Relaxed structures: LiCu3Al4O8

Biaxial strain was applied to LiCu3Al4O8 in the (010) plane. Positive strain is tensile. Indices refer to the conventional cell of the ordered crystal (C2). The atoms and the rest of the lattice relaxed, so that the only stress is the imposed one.

LiCu3Al4O8 (C2), -0.5% biaxial strain in the (010) plane, relaxed in PBEsol (VASP):
{"group": "C2", "cell": {"a": 7.412, "b": 7.608, "c": 6.362, "beta": 90.08}, "sites": [["Al", "2a", 0, 0.8312, 0], ["Al", "2b", 0, 0.1843, 0.5], ["Al", "4c", 0.1678, 0.5011, 0.2468], ["Cu", "2b", 0, 0.7623, 0.5], ["Cu", "4c", 0.2407, 0.4922, 0.7389], ["Li", "2a", 0, 0.1915, 0], ["O", "4c", 0.0263, 0.3162, 0.2719], ["O", "4c", 0.0293, 0.6894, 0.2145], ["O", "4c", 0.1849, 0.0384, 0.5407], ["O", "4c", 0.1855, 0.9779, 0.9716]]}

LiCu3Al4O8 (C2), -1% biaxial strain in the (010) plane, relaxed in PBEsol (VASP):
{"group": "C2", "cell": {"a": 7.374, "b": 7.653, "c": 6.33, "beta": 90.08}, "sites": [["Al", "2a", 0, 0.8309, 0], ["Al", "2b", 0, 0.1851, 0.5], ["Al", "4c", 0.1663, 0.5013, 0.2461], ["Cu", "2b", 0, 0.7653, 0.5], ["Cu", "4c", 0.2415, 0.4906, 0.7376], ["Li", "2a", 0, 0.19, 0], ["O", "4c", 0.0255, 0.3167, 0.2713], ["O", "4c", 0.0276, 0.6886, 0.2144], ["O", "4c", 0.1851, 0.0397, 0.5418], ["O", "4c", 0.1857, 0.9774, 0.9721]]}

LiCu3Al4O8 (C2), -1.5% biaxial strain in the (010) plane, relaxed in PBEsol (VASP):
{"group": "C2", "cell": {"a": 7.337, "b": 7.697, "c": 6.298, "beta": 90.08}, "sites": [["Al", "2a", 0, 0.8302, 0], ["Al", "2b", 0, 0.1859, 0.5], ["Al", "4c", 0.1646, 0.5015, 0.2453], ["Cu", "2b", 0, 0.7698, 0.5], ["Cu", "4c", 0.2425, 0.489, 0.7364], ["Li", "2a", 0, 0.1884, 0], ["O", "4c", 0.0247, 0.317, 0.2706], ["O", "4c", 0.0253, 0.6876, 0.2145], ["O", "4c", 0.1853, 0.041, 0.5429], ["O", "4c", 0.1858, 0.9766, 0.9726]]}

LiCu3Al4O8 (C2), -1.5% biaxial strain in the (010) plane, other dimensions held, relaxed in PBEsol (VASP):
{"group": "C2", "cell": {"a": 7.337, "b": 7.563, "c": 6.298, "beta": 90.08}, "sites": [["Al", "2a", 0, 0.8322, 0], ["Al", "2b", 0, 0.1835, 0.5], ["Al", "4c", 0.1653, 0.5015, 0.2456], ["Cu", "2b", 0, 0.7722, 0.5], ["Cu", "4c", 0.2371, 0.4896, 0.7376], ["Li", "2a", 0, 0.1891, 0], ["O", "4c", 0.0237, 0.6883, 0.2148], ["O", "4c", 0.0239, 0.3153, 0.2698], ["O", "4c", 0.185, 0.0367, 0.542], ["O", "4c", 0.1857, 0.9801, 0.9723]]}
